Relaxed structures: ZrIrPtZn

In ZrIrPtZn, every Pt atom was replaced by Cu or Au. Each began in the structure of ZrIrPtZn, and the atoms and the lattice relaxed within its symmetry.

ZrIrPtZn (I-4m2), relaxed in LDA (VASP):
{"group": "I-4m2", "cell": {"a": 4.078, "c": 7.386}, "sites": [["Ir", "2d", 0, 0.5, 0.75], ["Pt", "2c", 0, 0.5, 0.25], ["Zn", "2b", 0, 0, 0.5], ["Zr", "2a", 0, 0, 0]]}

ZrIrPtZn (I-4m2), relaxed in r2SCAN+D3(BJ) (our DFT code):
{"group": "I-4m2", "cell": {"a": 4.123, "c": 7.372}, "sites": [["Ir", "2d", 0, 0.5, 0.75], ["Pt", "2c", 0, 0.5, 0.25], ["Zn", "2b", 0, 0, 0.5], ["Zr", "2a", 0, 0, 0]]}

ZrIrPtZn (I-4m2), relaxed in HSE06 (our DFT code):
{"group": "I-4m2", "cell": {"a": 4.147, "c": 7.366}, "sites": [["Ir", "2d", 0, 0.5, 0.75], ["Pt", "2c", 0, 0.5, 0.25], ["Zn", "2b", 0, 0, 0.5], ["Zr", "2a", 0, 0, 0]]}

ZrIrPtZn (I-4m2), relaxed in HSE12s+SOC (our DFT code):
{"group": "I-4m2", "cell": {"a": 4.143, "c": 7.354}, "sites": [["Ir", "2d", 0, 0.5, 0.75], ["Pt", "2c", 0, 0.5, 0.25], ["Zn", "2b", 0, 0, 0.5], ["Zr", "2a", 0, 0, 0]]}

ZrIrPtZn (I-4m2), relaxed in vdW-DF-cx (SIESTA):
{"group": "I-4m2", "cell": {"a": 4.121, "c": 7.375}, "sites": [["Ir", "2d", 0, 0.5, 0.75], ["Pt", "2c", 0, 0.5, 0.25], ["Zn", "2b", 0, 0, 0.5], ["Zr", "2a", 0, 0, 0]]}

ZrIrCuZn (I-4m2), unstable to distortion according to a learned potential, relaxed in PBEsol (our DFT code):
{"group": "I-4m2", "cell": {"a": 4.014, "c": 7.444}, "sites": [["Cu", "2c", 0, 0.5, 0.25], ["Ir", "2d", 0, 0.5, 0.75], ["Zn", "2b", 0, 0, 0.5], ["Zr", "2a", 0, 0, 0]]}

ZrIrCuZn (I-4m2), unstable to distortion according to a learned potential, relaxed in BEEF-vdW (VASP):
{"group": "I-4m2", "cell": {"a": 4.122, "c": 7.471}, "sites": [["Cu", "2c", 0, 0.5, 0.25], ["Ir", "2d", 0, 0.5, 0.75], ["Zn", "2b", 0, 0, 0.5], ["Zr", "2a", 0, 0, 0]]}

ZrIrCuZn (I-4m2), unstable to distortion according to a learned potential, relaxed in LDA (VASP):
{"group": "I-4m2", "cell": {"a": 3.982, "c": 7.413}, "sites": [["Cu", "2c", 0, 0.5, 0.25], ["Ir", "2d", 0, 0.5, 0.75], ["Zn", "2b", 0, 0, 0.5], ["Zr", "2a", 0, 0, 0]]}

ZrIrCuZn (I-4m2), unstable to distortion according to a learned potential, relaxed in r2SCAN+D3(BJ) (our DFT code):
{"group": "I-4m2", "cell": {"a": 4.033, "c": 7.396}, "sites": [["Cu", "2c", 0, 0.5, 0.25], ["Ir", "2d", 0, 0.5, 0.75], ["Zn", "2b", 0, 0, 0.5], ["Zr", "2a", 0, 0, 0]]}

ZrIrCuZn (I-4m2), unstable to distortion according to a learned potential, relaxed in HSE06 (our DFT code):
{"group": "I-4m2", "cell": {"a": 4.082, "c": 7.394}, "sites": [["Cu", "2c", 0, 0.5, 0.25], ["Ir", "2d", 0, 0.5, 0.75], ["Zn", "2b", 0, 0, 0.5], ["Zr", "2a", 0, 0, 0]]}

ZrIrCuZn (I-4m2), unstable to distortion according to a learned potential, relaxed in vdW-DF-cx (SIESTA):
{"group": "I-4m2", "cell": {"a": 4.059, "c": 7.283}, "sites": [["Cu", "2c", 0, 0.5, 0.25], ["Ir", "2d", 0, 0.5, 0.75], ["Zn", "2b", 0, 0, 0.5], ["Zr", "2a", 0, 0, 0]]}

ZrIrAuZn (I-4m2), relaxed in PBEsol (our DFT code):
{"group": "I-4m2", "cell": {"a": 4.049, "c": 7.841}, "sites": [["Au", "2c", 0, 0.5, 0.25], ["Ir", "2d", 0, 0.5, 0.75], ["Zn", "2b", 0, 0, 0.5], ["Zr", "2a", 0, 0, 0]]}

ZrIrAuZn (I-4m2), relaxed in BEEF-vdW (VASP):
{"group": "I-4m2", "cell": {"a": 4.146, "c": 7.92}, "sites": [["Au", "2c", 0, 0.5, 0.25], ["Ir", "2d", 0, 0.5, 0.75], ["Zn", "2b", 0, 0, 0.5], ["Zr", "2a", 0, 0, 0]]}

ZrIrAuZn (I-4m2), relaxed in LDA (VASP):
{"group": "I-4m2", "cell": {"a": 4.023, "c": 7.804}, "sites": [["Au", "2c", 0, 0.5, 0.25], ["Ir", "2d", 0, 0.5, 0.75], ["Zn", "2b", 0, 0, 0.5], ["Zr", "2a", 0, 0, 0]]}

ZrIrAuZn (I-4m2), relaxed in r2SCAN+D3(BJ) (our DFT code):
{"group": "I-4m2", "cell": {"a": 4.066, "c": 7.819}, "sites": [["Au", "2c", 0, 0.5, 0.25], ["Ir", "2d", 0, 0.5, 0.75], ["Zn", "2b", 0, 0, 0.5], ["Zr", "2a", 0, 0, 0]]}

ZrIrAuZn (I-4m2), relaxed in HSE06 (our DFT code):
{"group": "I-4m2", "cell": {"a": 4.088, "c": 7.829}, "sites": [["Au", "2c", 0, 0.5, 0.25], ["Ir", "2d", 0, 0.5, 0.75], ["Zn", "2b", 0, 0, 0.5], ["Zr", "2a", 0, 0, 0]]}

ZrIrAuZn (I-4m2), relaxed in HSE12s+SOC (our DFT code):
{"group": "I-4m2", "cell": {"a": 4.088, "c": 7.809}, "sites": [["Au", "2c", 0, 0.5, 0.25], ["Ir", "2d", 0, 0.5, 0.75], ["Zn", "2b", 0, 0, 0.5], ["Zr", "2a", 0, 0, 0]]}

ZrIrAuZn (I-4m2), relaxed in vdW-DF-cx (SIESTA):
{"group": "I-4m2", "cell": {"a": 4.085, "c": 7.732}, "sites": [["Au", "2c", 0, 0.5, 0.25], ["Ir", "2d", 0, 0.5, 0.75], ["Zn", "2b", 0, 0, 0.5], ["Zr", "2a", 0, 0, 0]]}

ZrIrCuZn (I-4m2), held on the lattice of ZrIrPtZn, relaxed in r2SCAN (our DFT code):
{"group": "I-4m2", "cell": {"a": 4.146, "c": 7.398}, "sites": [["Cu", "2c", 0, 0.5, 0.25], ["Ir", "2d", 0, 0.5, 0.75], ["Zn", "2b", 0, 0, 0.5], ["Zr", "2a", 0, 0, 0]]}

ZrIrCuZn (I-4m2), held on the lattice of ZrIrPtZn, relaxed in PBEsol (our DFT code):
{"group": "I-4m2", "cell": {"a": 4.102, "c": 7.416}, "sites": [["Cu", "2c", 0, 0.5, 0.25], ["Ir", "2d", 0, 0.5, 0.75], ["Zn", "2b", 0, 0, 0.5], ["Zr", "2a", 0, 0, 0]]}

ZrIrCuZn (I-4m2), held on the lattice of ZrIrPtZn, relaxed in BEEF-vdW (VASP):
{"group": "I-4m2", "cell": {"a": 4.189, "c": 7.48}, "sites": [["Cu", "2c", 0, 0.5, 0.25], ["Ir", "2d", 0, 0.5, 0.75], ["Zn", "2b", 0, 0, 0.5], ["Zr", "2a", 0, 0, 0]]}

ZrIrCuZn (I-4m2), held on the lattice of ZrIrPtZn, relaxed in LDA (VASP):
{"group": "I-4m2", "cell": {"a": 4.078, "c": 7.387}, "sites": [["Cu", "2c", 0, 0.5, 0.25], ["Ir", "2d", 0, 0.5, 0.75], ["Zn", "2b", 0, 0, 0.5], ["Zr", "2a", 0, 0, 0]]}

ZrIrCuZn (I-4m2), held on the lattice of ZrIrPtZn, relaxed in r2SCAN+D3(BJ) (our DFT code):
{"group": "I-4m2", "cell": {"a": 4.123, "c": 7.371}, "sites": [["Cu", "2c", 0, 0.5, 0.25], ["Ir", "2d", 0, 0.5, 0.75], ["Zn", "2b", 0, 0, 0.5], ["Zr", "2a", 0, 0, 0]]}

ZrIrCuZn (I-4m2), held on the lattice of ZrIrPtZn, relaxed in HSE06 (our DFT code):
{"group": "I-4m2", "cell": {"a": 4.147, "c": 7.365}, "sites": [["Cu", "2c", 0, 0.5, 0.25], ["Ir", "2d", 0, 0.5, 0.75], ["Zn", "2b", 0, 0, 0.5], ["Zr", "2a", 0, 0, 0]]}

ZrIrCuZn (I-4m2), held on the lattice of ZrIrPtZn, relaxed in HSE12s+SOC (our DFT code):
{"group": "I-4m2", "cell": {"a": 4.142, "c": 7.356}, "sites": [["Cu", "2c", 0, 0.5, 0.25], ["Ir", "2d", 0, 0.5, 0.75], ["Zn", "2b", 0, 0, 0.5], ["Zr", "2a", 0, 0, 0]]}

ZrIrCuZn (I-4m2), held on the lattice of ZrIrPtZn, relaxed in vdW-DF-cx (SIESTA):
{"group": "I-4m2", "cell": {"a": 4.121, "c": 7.375}, "sites": [["Cu", "2c", 0, 0.5, 0.25], ["Ir", "2d", 0, 0.5, 0.75], ["Zn", "2b", 0, 0, 0.5], ["Zr", "2a", 0, 0, 0]]}
